Relaxed structures: RbErS2

Hydrostatic pressure was applied to RbErS2. The atoms and the lattice relaxed at each pressure.

RbErS2 (R-3m), at 2 GPa, spin-polarized, relaxed in PBEsol (VASP):
{"group": "R-3m", "cell": {"a": 3.95, "c": 22.265}, "sites": [["Er", "3b", 0, 0, 0.5], ["Rb", "3a", 0, 0, 0], ["S", "6c", 0, 0, 0.2312]]}

RbErS2 (R-3m), at 2 GPa, spin-polarized, relaxed in SOGGA (VASP) (doubtful: the reference from which the result counts may be unsound):
{"group": "R-3m", "cell": {"a": 3.933, "c": 22.239}, "sites": [["Er", "3b", 0, 0, 0.5], ["Rb", "3a", 0, 0, 0], ["S", "6c", 0, 0, 0.2312]]}

RbErS2 (R-3m), at 2 GPa, spin-polarized, relaxed in r2SCAN (VASP):
{"group": "R-3m", "cell": {"a": 3.984, "c": 22.608}, "sites": [["Er", "3b", 0, 0, 0.5], ["Rb", "3a", 0, 0, 0], ["S", "6c", 0, 0, 0.231]]}

RbErS2 (R-3m), at 4 GPa, spin-polarized, relaxed in PBEsol (VASP):
{"group": "R-3m", "cell": {"a": 3.901, "c": 22.042}, "sites": [["Er", "3b", 0, 0, 0.5], ["Rb", "3a", 0, 0, 0], ["S", "6c", 0, 0, 0.232]]}

RbErS2 (R-3m), at 4 GPa, spin-polarized, relaxed in SOGGA (VASP) (doubtful: the reference from which the result counts may be unsound):
{"group": "R-3m", "cell": {"a": 3.884, "c": 22.02}, "sites": [["Er", "3b", 0, 0, 0.5], ["Rb", "3a", 0, 0, 0], ["S", "6c", 0, 0, 0.232]]}

RbErS2 (R-3m), at 6 GPa, spin-polarized, relaxed in PBEsol (VASP):
{"group": "R-3m", "cell": {"a": 3.858, "c": 21.865}, "sites": [["Er", "3b", 0, 0, 0.5], ["Rb", "3a", 0, 0, 0], ["S", "6c", 0, 0, 0.2326]]}

RbErS2 (R-3m), at 6 GPa, spin-polarized, relaxed in SOGGA (VASP) (doubtful: the reference from which the result counts may be unsound):
{"group": "R-3m", "cell": {"a": 3.841, "c": 21.848}, "sites": [["Er", "3b", 0, 0, 0.5], ["Rb", "3a", 0, 0, 0], ["S", "6c", 0, 0, 0.2327]]}
